Relaxed structures: Hg2SnS2Te

Hydrostatic pressure was applied to Hg2SnS2Te. The atoms and the lattice relaxed at each pressure.

Hg2SnS2Te (I4/mmm), at 1.5 GPa, relaxed in r2SCAN (VASP):
{"group": "I4/mmm", "cell": {"a": 4.232, "c": 16.374}, "sites": [["Hg", "4e", 0, 0, 0.3235], ["S", "4e", 0, 0, 0.167], ["Sn", "2a", 0, 0, 0], ["Te", "2b", 0, 0, 0.5]]}

Hg2SnS2Te (I4/mmm), at 1.5 GPa, relaxed in PBEsol (GPAW):
{"group": "I4/mmm", "cell": {"a": 4.151, "c": 16.358}, "sites": [["Hg", "4e", 0, 0, 0.3244], ["S", "4e", 0, 0, 0.167], ["Sn", "2a", 0, 0, 0], ["Te", "2b", 0, 0, 0.5]]}

Hg2SnS2Te (I4/mmm), at 3 GPa, relaxed in r2SCAN (VASP):
{"group": "I4/mmm", "cell": {"a": 4.187, "c": 16.332}, "sites": [["Hg", "4e", 0, 0, 0.3237], ["S", "4e", 0, 0, 0.1667], ["Sn", "2a", 0, 0, 0], ["Te", "2b", 0, 0, 0.5]]}

Hg2SnS2Te (I4/mmm), at 3 GPa, relaxed in PBEsol (GPAW):
{"group": "I4/mmm", "cell": {"a": 4.112, "c": 16.308}, "sites": [["Hg", "4e", 0, 0, 0.3245], ["S", "4e", 0, 0, 0.1667], ["Sn", "2a", 0, 0, 0], ["Te", "2b", 0, 0, 0.5]]}

Hg2SnS2Te (I4/mmm), at 4.5 GPa, relaxed in r2SCAN (VASP):
{"group": "I4/mmm", "cell": {"a": 4.147, "c": 16.292}, "sites": [["Hg", "4e", 0, 0, 0.3238], ["S", "4e", 0, 0, 0.1664], ["Sn", "2a", 0, 0, 0], ["Te", "2b", 0, 0, 0.5]]}

Hg2SnS2Te (I4/mmm), at 4.5 GPa, relaxed in PBEsol (GPAW):
{"group": "I4/mmm", "cell": {"a": 4.079, "c": 16.257}, "sites": [["Hg", "4e", 0, 0, 0.3245], ["S", "4e", 0, 0, 0.1665], ["Sn", "2a", 0, 0, 0], ["Te", "2b", 0, 0, 0.5]]}
